Crystal record: LaAuCoGe2 (I-4m2)

LaAuCoGe2 was derived from LaCuCoGe2 (I-4m2; itself made from LaCo2Si2 by substitution) by replacing Cu by Au.

Method
The geometry is from PBEsol (VASP, 500 eV cutoff) under symmetry constraints. Single-point runs followed with r2SCAN (VASP) and LDA (Quantum ESPRESSO). Values from the machine-learned potential PET-OMat-S follow a separate relaxation.

Computing times, on virtual CPUs of a shared server
Method | k-points | One run
PBEsol (VASP) | 9×9×9 | not given
LDA (Quantum ESPRESSO) | 9×9×9 | 5.7 min on 2 CPUs
r2SCAN (VASP) | 9×9×9 | not given
PET-OMat-S | n/a | under 1 s on 1 CPU
One run is the wall time to compute the 5-atom cell from scratch, at fixed geometry with those k-points, plus any analysis of its bands, orbitals and charges, which differs between methods.

The density of states is a broadened average over interpolated bands, and can be 20% or more from the value at the Fermi level itself. Bulk LaAuCoGe2 was computed with parallel spins. At its relaxed geometry under PBEsol, one antiparallel start ends within 15 meV per magnetic atom, so the true order is left open.

Structure
data_LaAuCoGe2
_symmetry_space_group_name_H-M 'I-4m2'
_symmetry_Int_Tables_number 119
_cell_length_a 4.204
_cell_length_b 4.204
_cell_length_c 10.469
_cell_angle_alpha 90
_cell_angle_beta 90
_cell_angle_gamma 90
loop_
_atom_site_label
_atom_site_fract_x
_atom_site_fract_y
_atom_site_fract_z
Co1 0 0.5 0.25
Au1 0.5 0 0.25
Ge1 0 0 0.3791
La1 0 0 0

Properties
Property | Method and value
Formation energy (eV/atom) | PBEsol gives −0.554, PET-OMat-S gives −0.523
Spin moment per atom (μB) | PBEsol gives 0.27, r2SCAN gives 0.34, LDA gives 0.25
Volume per atom (Å³) | PBEsol gives 18.50, PET-OMat-S gives 19.44
Bulk modulus (GPa) | PET-OMat-S gives 98
Density of states at E_F (states/eV per atom) | PBEsol gives 0.61, r2SCAN gives 0.30, LDA gives 0.73

It has no band gap in PBEsol.

Stability
At 0 K, PET-OMat-S finds no imaginary vibration in a supercell of 40 atoms.